Trigonal VWCAs from first principles

VWCAs was built from VWCN (R3m; itself made from TaNbCN by substitution) by replacing N by As.

The geometry is from PBE (VASP, 520 eV cutoff) under symmetry constraints. Values from the machine-learned potential PET-OMAD-S follow a separate relaxation.

Computing times, on virtual CPUs of a shared server
Method | k-points | One run
PBE (VASP) | 14×14×14 | 96 s on 1 CPU
r2SCAN+rVV10 (VASP) | 14×14×14 | 7.5 min on 2 CPUs
PET-OMAD-S | n/a | under 1 s on 1 CPU
One run is the wall time to compute the 4-atom cell from scratch, at fixed geometry with those k-points, plus any analysis of its bands, orbitals and charges, which differs between methods.

The formation energy's elemental references include diamond-cubic C. The plasma energy is the unscreened one, from the bands' slopes on the Fermi surface, which was sampled on a fine grid of its own, and not on the k-mesh. It is not the plasmon's energy, which is shifted by transitions between bands. Among metals that have been measured, Drude fits to optical data mostly come within 10% of such values for simple and noble metals. They are up to about 40% lower for transition metals and their compounds, and lower still for strongly correlated ones. The mean over directions is a root mean square. Spin-orbit coupling can matter with W: in tests on metals with 5d elements, it lowered the plasma energy by 5% typically and 17% at most. The product ρλ of resistivity and mean free path follows from the Fermi surface alone, which was sampled on a fine grid of its own, and not on the k-mesh. It assumes one mean free path λ for all electrons, and gives neither ρ nor λ by itself. The smaller it is, the less resistivity a thin film's or wire's surfaces add. As a guide to real films it is rough: among metals that have been measured, fits to resistivity against thickness match it for some, and are larger for most, at times tenfold. The mean over directions is a harmonic one. Spin-orbit coupling can matter with W: in tests on W and Pt, it raised ρλ by 10 to 25%.

data_VWCAs
_symmetry_space_group_name_H-M 'R3m'
_symmetry_Int_Tables_number 160
_cell_length_a 3.127
_cell_length_b 3.127
_cell_length_c 18.299
_cell_angle_alpha 90
_cell_angle_beta 90
_cell_angle_gamma 120
loop_
_atom_site_label
_atom_site_fract_x
_atom_site_fract_y
_atom_site_fract_z
C1 0 0 0.9961
As1 0 0 0.5016
V1 0 0 0.2765
W1 0 0 0.7258

Method | Formation energy (eV/atom) | Volume per atom (Å³) | Drude plasma energy (mean over directions), in eV | Resistivity times mean free path, ρλ (mean over directions), in 10⁻¹⁶ Ω m²
PBE | −0.224 | 12.91 | 3.69 | 12.9
PET-OMAD-S | n/a | 12.54 | n/a | n/a

It has no band gap in PBE, and the states at the Fermi level are mainly V d and W d.

At 0 K, PET-OMAD-S finds no imaginary vibration in a supercell of 16 atoms.